Relaxed structures: ZrNbTi6Si8

One point defect at a time was put into ZrNbTi6Si8: Si vacancy (next to 1 Nb, 4 Si, 5 Ti and 2 Zr); Ti vacancy (site 1 of 4). The perfect cell has 32 atoms. Its lattice was held, and the atoms relaxed.

A neutral Si vacancy (next to 1 Nb, 4 Si, 5 Ti and 2 Zr) in ZrNbTi6Si8 (P2/m), 32-atom cell, relaxed in r2SCAN:
31
Lattice="7.289 -4.3161 -0.004 7.289 4.3161 -0.004 -3.6483 0 7.6406" pbc="T T T"
Ti 1.826 -0.247 0.093
Ti 9.115 -0.191 0.089
Nb 3.611 1.939 0.102
Ti 7.306 1.939 0.081
Si 5.469 -2.377 1.831
Si 8.981 -2.377 1.909
Si 3.717 -0.432 1.876
Si 7.211 -0.355 1.869
Si -0.078 -0.083 1.873
Si 11.006 -0.006 1.872
Si 5.484 1.939 1.9
Si 9.23 1.939 1.913
Ti 3.66 1.939 3.707
Ti 5.461 -0.229 3.788
Ti 7.157 1.939 3.802
Ti 5.461 4.107 3.788
Ti 3.794 -2.377 3.928
Ti 7.218 -2.377 3.865
Zr 1.817 -0.271 3.878
Zr 9.106 -0.168 3.874
Si 5.384 1.939 5.698
Si 5.495 -2.377 5.782
Si 7.183 -0.293 5.764
Si 11.032 -0.3 5.769
Si -0.106 -0.145 5.768
Si 3.743 -0.139 5.773
Si 1.847 1.939 5.768
Nb 7.333 1.939 7.425
Ti 3.627 -2.377 7.512
Ti 1.824 -0.217 7.547
Ti 9.113 -0.221 7.543

A neutral Si vacancy (next to 1 Nb, 4 Si, 5 Ti and 2 Zr) in ZrNbTi6Si8 (P2/m), 32-atom cell, relaxed in PBEsol:
31
Lattice="7.2333 -4.2772 -0.0037 7.2333 4.2772 -0.0037 -3.6201 0 7.616" pbc="T T T"
Ti 1.81 -0.243 0.089
Ti 9.043 -0.192 0.086
Nb 3.594 1.922 0.079
Ti 7.239 1.922 0.052
Si 5.431 -2.356 1.832
Si 8.937 -2.356 1.905
Si 3.689 -0.367 1.872
Si 7.158 -0.292 1.867
Si -0.076 -0.142 1.87
Si 10.922 -0.068 1.869
Si 5.447 1.922 1.897
Si 9.128 1.922 1.902
Ti 3.638 1.922 3.717
Ti 7.168 -2.356 3.843
Ti 5.421 -0.223 3.781
Ti 7.106 1.922 3.819
Ti 5.421 4.066 3.781
Ti 3.755 -2.356 3.893
Zr 1.804 -0.275 3.867
Zr 9.037 -0.159 3.864
Si 7.13 -0.274 5.744
Si 10.947 -0.265 5.75
Si -0.103 -0.16 5.747
Si 1.827 1.922 5.738
Si 5.346 1.922 5.69
Si 5.444 -2.356 5.754
Si 3.714 -0.169 5.753
Nb 7.272 1.922 7.426
Ti 3.603 -2.356 7.506
Ti 1.812 -0.224 7.517
Ti 9.045 -0.21 7.513

A neutral Ti vacancy (site 1 of 4) in ZrNbTi6Si8 (P2/m), 32-atom cell, relaxed in r2SCAN:
{"group": "C2/m", "cell": {"a": 14.578, "b": 8.632, "c": 8.467, "beta": 115.56}, "sites": [["Nb", "4e", 0.25, 0.25, 0], ["Si", "4i", 0.0466, 0, 0.2465], ["Si", "4i", 0.0616, 0.5, 0.2518], ["Si", "4i", 0.1764, 0.5, 0.7565], ["Si", "4i", 0.187, 0, 0.7542], ["Si", "8j", 0.062, 0.2522, 0.7549], ["Si", "8j", 0.1864, 0.2753, 0.2527], ["Ti", "2d", 0, 0.5, 0.5], ["Ti", "4g", 0, 0.2419, 0], ["Ti", "4i", 0.1179, 0.5, 0.9987], ["Ti", "4i", 0.1355, 0, 0.0227], ["Ti", "8j", 0.1177, 0.2322, 0.5012], ["Zr", "4i", 0.2497, 0, 0.4773]]}

A neutral Ti vacancy (site 1 of 4) in ZrNbTi6Si8 (P2/m), 32-atom cell, relaxed in PBEsol:
{"group": "C2/m", "cell": {"a": 14.467, "b": 8.554, "c": 8.433, "beta": 115.45}, "sites": [["Nb", "4e", 0.25, 0.25, 0], ["Si", "4i", 0.0489, 0, 0.2484], ["Si", "4i", 0.0592, 0.5, 0.2495], ["Si", "4i", 0.1778, 0.5, 0.7556], ["Si", "4i", 0.1847, 0, 0.7537], ["Si", "8j", 0.0618, 0.2539, 0.7552], ["Si", "8j", 0.1863, 0.2662, 0.2528], ["Ti", "2d", 0, 0.5, 0.5], ["Ti", "4g", 0, 0.2409, 0], ["Ti", "4i", 0.1198, 0.5, 0.0024], ["Ti", "4i", 0.1342, 0, 0.0207], ["Ti", "8j", 0.1172, 0.231, 0.5023], ["Zr", "4i", 0.2475, 0.5, 0.5146]]}
